Relaxed structures: Ca2GeSiN4

In Ca2GeSiN4, every Ca atom was replaced by Mg, Sr, Cd or Ba. Each began in the structure of Ca2GeSiN4, and the atoms and the lattice relaxed within its symmetry.

Ca2GeSiN4 (I-4), relaxed in r2SCAN+D3(BJ) (our DFT code):
{"group": "I-4", "cell": {"a": 5.32, "c": 6.985}, "sites": [["Ca", "2a", 0, 0, 0], ["Ca", "2d", 0, 0.5, 0.75], ["Ge", "2b", 0, 0, 0.5], ["N", "8g", 0.16, 0.7401, 0.3705], ["Si", "2c", 0, 0.5, 0.25]]}

Ca2GeSiN4 (I-4), relaxed in optB88-vdW (SIESTA):
{"group": "I-4", "cell": {"a": 5.398, "c": 7.051}, "sites": [["Ca", "2a", 0, 0, 0], ["Ca", "2d", 0, 0.5, 0.75], ["Ge", "2b", 0, 0, 0.5], ["N", "8g", 0.1653, 0.7392, 0.3696], ["Si", "2c", 0, 0.5, 0.25]]}

Mg2GeSiN4 (I-4), relaxed in r2SCAN+D3(BJ) (our DFT code):
{"group": "I-4", "cell": {"a": 4.624, "c": 8.233}, "sites": [["Ge", "2b", 0, 0, 0.5], ["Mg", "2a", 0, 0, 0], ["Mg", "2d", 0, 0.5, 0.75], ["N", "8g", 0.2002, 0.7394, 0.3699], ["Si", "2c", 0, 0.5, 0.25]]}

Mg2GeSiN4 (I-4), relaxed in optB88-vdW (SIESTA):
{"group": "I-4", "cell": {"a": 4.704, "c": 8.346}, "sites": [["Ge", "2b", 0, 0, 0.5], ["Mg", "2a", 0, 0, 0], ["Mg", "2d", 0, 0.5, 0.75], ["N", "8g", 0.2033, 0.7385, 0.3692], ["Si", "2c", 0, 0.5, 0.25]]}

Sr2GeSiN4 (I-4), relaxed in optB88-vdW (SIESTA):
{"group": "I-4", "cell": {"a": 5.624, "c": 7.129}, "sites": [["Ge", "2b", 0, 0, 0.5], ["N", "8g", 0.1446, 0.739, 0.3703], ["Si", "2c", 0, 0.5, 0.25], ["Sr", "2a", 0, 0, 0], ["Sr", "2d", 0, 0.5, 0.75]]}

Cd2GeSiN4 (I-4), relaxed in r2SCAN+D3(BJ) (our DFT code):
{"group": "I-4", "cell": {"a": 4.847, "c": 8.347}, "sites": [["Cd", "2a", 0, 0, 0], ["Cd", "2d", 0, 0.5, 0.75], ["Ge", "2b", 0, 0, 0.5], ["N", "8g", 0.1701, 0.7407, 0.3701], ["Si", "2c", 0, 0.5, 0.25]]}

Cd2GeSiN4 (I-4), relaxed in optB88-vdW (SIESTA):
{"group": "I-4", "cell": {"a": 4.926, "c": 8.505}, "sites": [["Cd", "2a", 0, 0, 0], ["Cd", "2d", 0, 0.5, 0.75], ["Ge", "2b", 0, 0, 0.5], ["N", "8g", 0.1731, 0.7398, 0.3695], ["Si", "2c", 0, 0.5, 0.25]]}

Ba2GeSiN4 (I-4), relaxed in r2SCAN+D3(BJ) (our DFT code):
{"group": "I-4", "cell": {"a": 5.666, "c": 7.436}, "sites": [["Ba", "2a", 0, 0, 0], ["Ba", "2d", 0, 0.5, 0.75], ["Ge", "2b", 0, 0, 0.5], ["N", "8g", 0.1123, 0.7407, 0.3714], ["Si", "2c", 0, 0.5, 0.25]]}

Ba2GeSiN4 (I-4), relaxed in optB88-vdW (SIESTA):
{"group": "I-4", "cell": {"a": 5.797, "c": 7.418}, "sites": [["Ba", "2a", 0, 0, 0], ["Ba", "2d", 0, 0.5, 0.75], ["Ge", "2b", 0, 0, 0.5], ["N", "8g", 0.1211, 0.7391, 0.3706], ["Si", "2c", 0, 0.5, 0.25]]}

Sr2GeSiN4 (I-4), held on the lattice of Ca2GeSiN4, relaxed in r2SCAN (our DFT code):
{"group": "I-4", "cell": {"a": 5.327, "c": 7.068}, "sites": [["Ge", "2b", 0, 0, 0.5], ["N", "8g", 0.1437, 0.7409, 0.3706], ["Si", "2c", 0, 0.5, 0.25], ["Sr", "2a", 0, 0, 0], ["Sr", "2d", 0, 0.5, 0.75]]}

Sr2GeSiN4 (I-4), held on the lattice of Ca2GeSiN4, relaxed in r2SCAN+D3(BJ) (our DFT code):
{"group": "I-4", "cell": {"a": 5.32, "c": 6.986}, "sites": [["Ge", "2b", 0, 0, 0.5], ["N", "8g", 0.1447, 0.7409, 0.3706], ["Si", "2c", 0, 0.5, 0.25], ["Sr", "2a", 0, 0, 0], ["Sr", "2d", 0, 0.5, 0.75]]}

Sr2GeSiN4 (I-4), held on the lattice of Ca2GeSiN4, relaxed in optB88-vdW (SIESTA):
{"group": "I-4", "cell": {"a": 5.398, "c": 7.053}, "sites": [["Ge", "2b", 0, 0, 0.5], ["N", "8g", 0.1496, 0.7402, 0.3698], ["Si", "2c", 0, 0.5, 0.25], ["Sr", "2a", 0, 0, 0], ["Sr", "2d", 0, 0.5, 0.75]]}
